Relaxed structures: V6PtSi

One point defect at a time was put into V6PtSi: Si vacancy; V-on-Si antisite; Pt vacancy. The perfect cell has 32 atoms. Its lattice was held, and the atoms relaxed.

A neutral Si vacancy in V6PtSi (Pm-3), 32-atom cell, relaxed in PBE (VASP):
{"group": "Im-3", "cell": {"a": 9.519}, "sites": [["Pt", "8c", 0.25, 0.25, 0.25], ["Si", "6b", 0, 0, 0.5], ["V", "24g", 0, 0.1214, 0.2565], ["V", "24g", 0, 0.3759, 0.2489]]}

A neutral V-on-Si antisite in V6PtSi (Pm-3), 32-atom cell, spin-polarized, relaxed in PBE (VASP):
{"group": "Im-3", "cell": {"a": 9.519}, "sites": [["Pt", "8c", 0.25, 0.25, 0.25], ["Si", "6b", 0, 0, 0.5], ["V", "2a", 0, 0, 0], ["V", "24g", 0, 0.1228, 0.2522], ["V", "24g", 0, 0.3767, 0.2487]]}

A neutral Pt vacancy in V6PtSi (Pm-3), 32-atom cell, relaxed in PBE (VASP):
{"group": "Im-3", "cell": {"a": 9.519}, "sites": [["Pt", "6b", 0, 0, 0.5], ["Si", "8c", 0.25, 0.25, 0.25], ["V", "24g", 0, 0.2441, 0.1271], ["V", "24g", 0, 0.253, 0.373]]}
